Relaxed structures: HfWO4

The outermost plane of O on both faces of a (010) film of HfWO4 was replaced by S or Se. The film has 18 atoms in its cell. They relaxed, at the in-plane lattice that an earlier step gave it.

A (010) film of HfWO4, about 10 Å thick ({110} on the underlying tetragonal axes), relaxed in PBEsol (VASP):
18
Lattice="3.0226 0 0 0 6.7659 0 0 0 22.7327" pbc="T T F"
O 0 0 6.628
W 1.511 0 7.79
O 1.511 2.051 7.751
O 1.511 4.715 7.751
Hf 0 3.383 8.029
O 0 0 9.221
O 0 3.383 9.953
Hf 0 0 11.366
O 1.511 1.373 11.366
W 1.511 3.383 11.366
O 1.511 5.393 11.366
O 0 3.383 12.78
O 0 0 13.512
Hf 0 3.383 14.704
W 1.511 0 14.943
O 1.511 2.051 14.981
O 1.511 4.715 14.981
O 0 0 16.105

A (010) film of HfWO4, about 10 Å thick ({110} on the underlying tetragonal axes), with S for the outermost O, relaxed in PBEsol (VASP):
18
Lattice="3.0226 0 0 0 6.7659 0 0 0 22.4785" pbc="T T F"
S 0 0 5.875
W 1.511 0 7.603
O 1.511 2.049 7.68
O 1.511 4.717 7.68
Hf 0 3.383 7.916
O 0 0 9.121
O 0 3.383 9.841
Hf 0 0 11.239
O 1.511 1.388 11.239
W 1.511 3.383 11.239
O 1.511 5.378 11.239
O 0 3.383 12.637
O 0 0 13.358
Hf 0 3.383 14.562
O 1.511 2.049 14.798
O 1.511 4.717 14.798
W 1.511 0 14.875
S 0 0 16.603

A (010) film of HfWO4, about 10 Å thick ({110} on the underlying tetragonal axes), with Se for the outermost O, relaxed in PBEsol (VASP):
18
Lattice="3.0226 0 0 0 6.7659 0 0 0 22.4785" pbc="T T F"
Se 0 0 5.702
W 1.511 0 7.595
O 1.511 2.048 7.675
O 1.511 4.718 7.675
Hf 0 3.383 7.917
O 0 0 9.124
O 0 3.383 9.841
Hf 0 0 11.239
O 1.511 1.389 11.239
W 1.511 3.383 11.239
O 1.511 5.377 11.239
O 0 3.383 12.637
O 0 0 13.355
Hf 0 3.383 14.562
O 1.511 2.048 14.804
O 1.511 4.718 14.804
W 1.511 0 14.883
Se 0 0 16.777
